NbSnS2Se2 (Cm)

NbSnS2Se2 was modelled from NbWS2Se2 (Cm; itself made from WS2 by substitution) by replacing W by Sn.

Structure relaxed by PBE+D3(BJ) in a DFT program.

Computing times, on virtual CPUs of a shared Intel Xeon (Granite Rapids) server
Method | k-points | One run
PBE+D3(BJ) | 10×6×10 | 3 min on 2 CPUs
One run is the wall time to compute the 6-atom cell from scratch, at fixed geometry with those k-points, plus any analysis of its bands, orbitals and charges, which differs between methods.

An atom moved by 1.0 Å as the cell relaxed, so its bonds may not be those that it was built with. The cell's proportions changed by 55% as it relaxed. A machine-learned potential finds that this structure, once disturbed, distorts and gains at least 5 meV per atom. The density of states is a broadened average over interpolated bands, and can be 20% or more from the value at the Fermi level itself. The formation energy's elemental references include the S8 molecule.

Property | PBE+D3(BJ)
Formation energy (eV/atom) | −0.537
Volume per atom (Å³) | 23.28
Density of states at E_F (states/eV per atom) | 0.48

It has no band gap in PBE+D3(BJ).

The crystal is monoclinic (Cm). Its primitive cell in extended XYZ format, in Å:
6
Lattice="0 3.548 0 -0.4404 0 -6.5069 -6.1353 -1.774 -1.2389" pbc="T T T"
S -4.586 1.774 -5.28
S -4.838 0 -2.282
Se -1.634 0 -4.118
Se -1.966 1.774 -1.531
Nb -5.966 0 -4.449
Sn -0.446 0 -0.184